Orthorhombic Cd2SnS2Se from first principles

Cd2SnS2Se was modelled from Pb2SnS2Se (Imm2; itself made from PbS by substitution) by replacing Pb by Cd.

Structure relaxed by PBEsol in the program VASP. Relaxed separately: the machine-learned potential PET-OMAD-S.

Computing times, on virtual CPUs of a shared server
Method | k-points | One run
PBEsol (VASP) | 9×9×9 | 4.9 min on 1 CPU
PET-OMAD-S | n/a | under 1 s on 1 CPU
One run is the wall time to compute the 6-atom cell from scratch, at fixed geometry with those k-points, plus any analysis of its bands, orbitals and charges, which differs between methods.

A machine-learned potential finds that this structure, once disturbed, distorts and gains at least 5 meV per atom. The density of states is a broadened average over interpolated bands, and can be 20% or more from the value at the Fermi level itself. The formation energy's elemental references include the S8 molecule.

The crystal is orthorhombic (Imm2). Its primitive cell in fractional coordinates:
a, b, c = 3.956, 5.631, 6.826 Å; α, β, γ = 114.36°, 106.85°, 90°
S 0.991 0.491 0.982
S 0.6662 0.1662 0.3324
Se 0.342 0.842 0.6841
Sn 0.6596 0.6596 0.3193
Cd 0.0083 0.0083 0.0166
Cd 0.3329 0.3329 0.6657

Property | PBEsol | PET-OMAD-S
Formation energy (eV/atom) | −0.482 | −0.495
Volume per atom (Å³) | 21.89 | 21.77
Bulk modulus (GPa) | n/a | 66
Density of states at E_F (states/eV per atom) | 0.15 | n/a

It has no band gap in PBEsol.

At 0 K, PET-OMAD-S finds no imaginary vibration in a supercell of 48 atoms.